VNbFe4 (F-43m)

This crystal was built from VMoFe4 (F-43m) by replacing Mo by Re, then replacing Re by Nb.

How was it computed?
r2SCAN: meta-GGA DFT (our DFT code), gave the structure
SevenNet-0: machine-learned potential, relaxed for itself

Computing times, on virtual CPUs of a shared AMD EPYC server
Method | k-points | One run
r2SCAN (our DFT code) | 9×9×9 | 70 s on 1 CPU
SCAN (VASP) | 9×9×9 | not given
rMS-RPBEl (VASP) | 9×9×9 | not given
SevenNet-0 | n/a | under 1 s on 1 CPU
PBEsol+DMFT (w2dynamics) | 16×16×16 | not given
One run is the wall time to compute the 6-atom cell from scratch, at fixed geometry with those k-points, plus any analysis of its bands, orbitals and charges, which differs between methods. DMFT's k-points and times are for primitive cells, which can have fewer atoms, and one run covers its bands and all the iterations of its loop.

r2SCAN tends to overstate a metal's moments. The density of states is a broadened average over interpolated bands, and can be 20% or more from the value at the Fermi level itself. The spins were started parallel, and another order may lie lower.

Where are the atoms?
data_VNbFe4
_symmetry_space_group_name_H-M 'F-43m'
_symmetry_Int_Tables_number 216
_cell_length_a 6.799
_cell_length_b 6.799
_cell_length_c 6.799
_cell_angle_alpha 90
_cell_angle_beta 90
_cell_angle_gamma 90
loop_
_atom_site_label
_atom_site_fract_x
_atom_site_fract_y
_atom_site_fract_z
V1 0 0 0
Fe1 0.1255 0.1255 0.6255
Nb1 0.25 0.25 0.25

What does the calculation predict?
Property | Method and value
Formation energy (eV/atom) | r2SCAN gives 0.021, SevenNet-0 gives −0.160
Spin moment per atom (μB) | r2SCAN gives 1.63
Volume per atom (Å³) | r2SCAN gives 13.09, SevenNet-0 gives 12.19
Bulk modulus (GPa) | r2SCAN gives 168, SevenNet-0 gives 149
Density of states at E_F (states/eV per atom) | r2SCAN gives 0.67

It has no band gap in r2SCAN, and the states at the Fermi level are mainly Fe d and V d. LDA in the program GPAW has no result, as it didn't converge within the allowed steps. The hybrid HSE06 in our DFT code has no result, as its electronic state failed the program's own checks. Dynamical mean-field theory (PBEsol+DMFT in w2dynamics; U = 6.6 eV and J = 0.82 eV on Fe d; U = 3 eV and J = 0.48 eV on Nb d; U = 4.9 eV and J = 0.64 eV on V d) describes the paramagnet at 600 K. Such results depend on U and J. The paramagnet is a Fermi liquid. It has a mass enhancement of 2.1 and unscreened d moments of up to 0.8 μB.

What is known of its stability?
At 0 K, PBEsol in our DFT code finds no imaginary vibration at the zone centre. In r2SCAN it is unstable against its elements.